Relaxed structures: Sc2ZrNi4Si4

The amount of Ge in Sc2ZrNi4Si4 was varied, by putting it in place of one Si atom (9-fold site) in cells of 22 and 11 atoms. In each cell the atoms and the lattice relaxed.

Sc2ZrNi4Si4 (Immm), relaxed in PBEsol:
{"group": "Immm", "cell": {"a": 3.801, "b": 6.382, "c": 12.53}, "sites": [["Ni", "8l", 0, 0.1967, 0.1774], ["Sc", "4i", 0, 0, 0.3745], ["Si", "4g", 0, 0.306, 0], ["Si", "4j", 0, 0.5, 0.2812], ["Zr", "2b", 0, 0.5, 0.5]]}

Sc2ZrNi4Si4 (Immm), relaxed in HISS:
{"group": "Immm", "cell": {"a": 3.799, "b": 6.372, "c": 12.562}, "sites": [["Ni", "8l", 0, 0.1975, 0.1786], ["Sc", "4i", 0, 0, 0.3735], ["Si", "4g", 0, 0.3069, 0], ["Si", "4j", 0, 0.5, 0.2809], ["Zr", "2b", 0, 0.5, 0.5]]}

Sc2ZrNi4Si4 (Immm), relaxed in HSE06:
{"group": "Immm", "cell": {"a": 3.813, "b": 6.4, "c": 12.602}, "sites": [["Ni", "8l", 0, 0.1974, 0.1784], ["Sc", "4i", 0, 0, 0.3738], ["Si", "4g", 0, 0.3062, 0], ["Si", "4j", 0, 0.5, 0.281], ["Zr", "2b", 0, 0.5, 0.5]]}

Ge substituting for Si (9-fold site) in Sc2ZrNi4Si4 (Immm), 12.5% Ge, relaxed in r2SCAN:
22
Lattice="-1.9116 -3.213 -6.3237 1.9116 3.213 -6.3237 3.8232 -6.426 0" pbc="T T T"
Sc 1.909 -3.208 -11.045
Ni 0.002 -1.266 -10.405
Ni 3.824 -5.163 -10.338
Si 0.001 -3.214 -9.089
Si 3.822 -3.204 -9.086
Ni 1.91 -4.474 -8.566
Ni 1.911 -1.944 -8.57
Sc 0.003 0 -7.922
Ge 1.909 -7.689 -6.324
Si 1.911 -5.165 -6.324
Zr 0.017 -3.229 -6.324
Zr 3.807 -3.229 -6.324
Si 1.914 -1.244 -6.324
Si 1.912 1.244 -6.324
Sc 0.003 0 -4.726
Ni 1.91 -4.474 -4.082
Ni 1.911 -1.944 -4.078
Si 0.001 -3.214 -3.559
Si 3.822 -3.204 -3.562
Ni 3.824 -5.163 -2.309
Ni 0.002 -1.266 -2.243
Sc 1.909 -3.208 -1.603

Ge substituting for Si (9-fold site) in Sc2ZrNi4Si4 (Immm), 12.5% Ge, relaxed in PBEsol:
22
Lattice="-1.9001 -3.1987 -6.2888 1.9001 3.1987 -6.2888 3.8004 -6.3975 0" pbc="T T T"
Sc 1.898 -3.194 -10.99
Ni 0.002 -1.26 -10.351
Ni 3.802 -5.141 -10.289
Si 0.001 -3.2 -9.039
Si 3.799 -3.19 -9.036
Ni 1.899 -4.454 -8.515
Ni 1.899 -1.937 -8.518
Sc 0.003 0 -7.872
Ge 1.898 -7.657 -6.289
Si 1.899 -5.139 -6.289
Zr 0.014 -3.214 -6.289
Zr 3.786 -3.214 -6.289
Si 1.902 -1.242 -6.289
Si 1.901 1.241 -6.289
Sc 0.003 0 -4.706
Ni 1.899 -4.454 -4.062
Ni 1.899 -1.937 -4.059
Si 0.001 -3.2 -3.538
Si 3.799 -3.19 -3.542
Ni 3.802 -5.141 -2.288
Ni 0.002 -1.26 -2.227
Sc 1.898 -3.194 -1.587

Ge substituting for Si (9-fold site) in Sc2ZrNi4Si4 (Immm), 12.5% Ge, relaxed in HISS:
22
Lattice="-1.9 -3.1935 -6.3042 1.9 3.1935 -6.3042 3.8006 -6.3873 0" pbc="T T T"
Sc 1.898 -3.189 -11.006
Ni 0.003 -1.26 -10.364
Ni 3.801 -5.128 -10.3
Si 0.001 -3.192 -9.066
Si 3.8 -3.186 -9.063
Ni 1.9 -1.928 -8.556
Ni 1.897 -4.449 -8.549
Sc 0.003 0 -7.903
Ge 1.899 -7.641 -6.304
Si 1.899 -5.138 -6.304
Zr 0.016 -3.212 -6.304
Zr 3.785 -3.212 -6.304
Si 1.902 -1.236 -6.304
Si 1.901 1.233 -6.304
Sc 0.003 0 -4.706
Ni 1.897 -4.449 -4.059
Ni 1.9 -1.928 -4.052
Si 0.001 -3.192 -3.543
Si 3.8 -3.186 -3.546
Ni 3.801 -5.128 -2.309
Ni 0.003 -1.26 -2.244
Sc 1.898 -3.189 -1.603

Ge substituting for Si (9-fold site) in Sc2ZrNi4Si4 (Immm), 12.5% Ge, relaxed in HSE06:
22
Lattice="-1.907 -3.208 -6.3248 1.907 3.208 -6.3248 3.8143 -6.4162 0" pbc="T T T"
Sc 1.904 -3.203 -11.045
Ni 0.003 -1.266 -10.399
Ni 3.814 -5.151 -10.334
Si 0.001 -3.207 -9.093
Si 3.814 -3.2 -9.091
Ni 1.905 -4.469 -8.576
Ni 1.907 -1.937 -8.582
Sc 0.003 0 -7.925
Ge 1.905 -7.681 -6.325
Si 1.906 -5.157 -6.325
Zr 0.017 -3.227 -6.325
Zr 3.797 -3.227 -6.325
Si 1.909 -1.245 -6.325
Si 1.908 1.243 -6.325
Sc 0.003 0 -4.724
Ni 1.905 -4.469 -4.074
Ni 1.907 -1.937 -4.067
Si 0.001 -3.207 -3.557
Si 3.814 -3.2 -3.559
Ni 3.814 -5.151 -2.315
Ni 0.003 -1.266 -2.25
Sc 1.904 -3.203 -1.604

Ge substituting for Si (9-fold site) in Sc2ZrNi4Si4 (Immm), 25% Ge, relaxed in r2SCAN:
11
Lattice="-3.8276 0 0 0 6.4421 0 1.9138 -3.221 -6.3419" pbc="T T T"
Sc 0 0.005 -4.733
Ni -1.914 1.957 -4.098
Ni -1.914 -1.952 -4.026
Si 0 3.229 -3.571
Si -1.914 0.008 -2.771
Ni 0 1.269 -2.316
Ni 0 5.178 -2.244
Sc -1.914 3.226 -1.609
Ge 0 1.955 0
Si 0 4.485 0
Zr -1.914 6.409 0

Ge substituting for Si (9-fold site) in Sc2ZrNi4Si4 (Immm), 25% Ge, relaxed in PBEsol:
11
Lattice="-3.8044 0 0 0 6.4141 0 1.9022 -3.207 -6.3044" pbc="T T T"
Sc 0 0.005 -4.713
Ni -1.902 1.949 -4.076
Ni -1.902 -1.945 -4.01
Si 0 3.215 -3.548
Si -1.902 0.008 -2.756
Ni 0 1.262 -2.294
Ni 0 5.156 -2.229
Sc -1.902 3.212 -1.592
Ge 0 1.944 0
Si 0 4.468 0
Zr -1.902 6.383 0

Ge substituting for Si (9-fold site) in Sc2ZrNi4Si4 (Immm), 25% Ge, relaxed in HISS:
11
Lattice="-3.8049 0 0 0 6.4005 0 1.9025 -3.2003 -6.3236" pbc="T T T"
Sc 0 0.004 -4.713
Ni -1.902 1.944 -4.078
Ni -1.902 -1.934 -4.006
Si 0 3.209 -3.557
Si -1.902 0.009 -2.766
Ni 0 1.266 -2.317
Ni 0 5.144 -2.245
Sc -1.902 3.204 -1.61
Ge 0 1.944 0
Si 0 4.449 0
Zr -1.902 6.364 0

Ge substituting for Si (9-fold site) in Sc2ZrNi4Si4 (Immm), 25% Ge, relaxed in HSE06:
11
Lattice="-3.8193 0 0 0 6.4305 0 1.9096 -3.2153 -6.3439" pbc="T T T"
Sc 0 0.004 -4.732
Ni -1.91 1.953 -4.092
Ni -1.91 -1.943 -4.02
Si 0 3.225 -3.57
Si -1.91 0.009 -2.774
Ni 0 1.272 -2.324
Ni 0 5.168 -2.252
Sc -1.91 3.22 -1.612
Ge 0 1.948 0
Si 0 4.475 0
Zr -1.91 6.392 0
